Ba7GaBi2O2 (I4/mmm)

The starting structure is a calculated one from the Alexandria database (agm004590712).

r2SCAN: meta-GGA DFT (VASP), gave the structure
PBEsol: plane-wave DFT (Quantum ESPRESSO), relaxed for itself
SevenNet-0: machine-learned potential, relaxed for itself

Computing times, on virtual CPUs of a shared Intel Xeon server
Method | k-points | One run
r2SCAN (VASP) | 6×6×6 | not given
PBEsol (Quantum ESPRESSO) | 6×6×6 | 3.7 min on 16 CPUs
SevenNet-0 | n/a | under 1 s on 1 CPU
One run is the wall time to compute the 12-atom cell from scratch, at fixed geometry with those k-points, plus any analysis of its bands, orbitals and charges, which differs between methods.

The density of states is a broadened average over interpolated bands, and can be 20% or more from the value at the Fermi level itself.

Method | Formation energy (eV/atom) | Volume per atom (Å³) | Bulk modulus (GPa) | Density of states within 0.4 eV of E_F (states/eV per atom)
r2SCAN | −1.534 | 35.18 | n/a | 0.46
PBEsol | −1.334 | 33.96 | n/a | 0.48
SevenNet-0 | −1.395 | 37.00 | 33 | n/a

It has no band gap in r2SCAN, and the states at the Fermi level are mainly Ga p and Ba d.

At 0 K, SevenNet-0 finds no imaginary vibration in a supercell of 48 atoms.

The crystal is tetragonal (I4/mmm). Its primitive cell in extended XYZ format, in Å:
12
Lattice="0 -5.3487 0 -5.3487 0 0 2.6744 -2.6744 -14.7564" pbc="T T T"
O -2.674 -2.674 -11.961
O 0 -5.349 -2.795
Ga -2.674 -2.674 0
Ba 0 0 0
Ba -2.674 -2.674 -8.879
Ba 0 -5.349 -5.877
Ba -2.674 -5.349 -11.991
Ba 0 -2.674 -2.766
Ba 0 -2.674 -11.991
Ba -2.674 -5.349 -2.766
Bi -2.674 -2.674 -5.302
Bi 0 -5.349 -9.454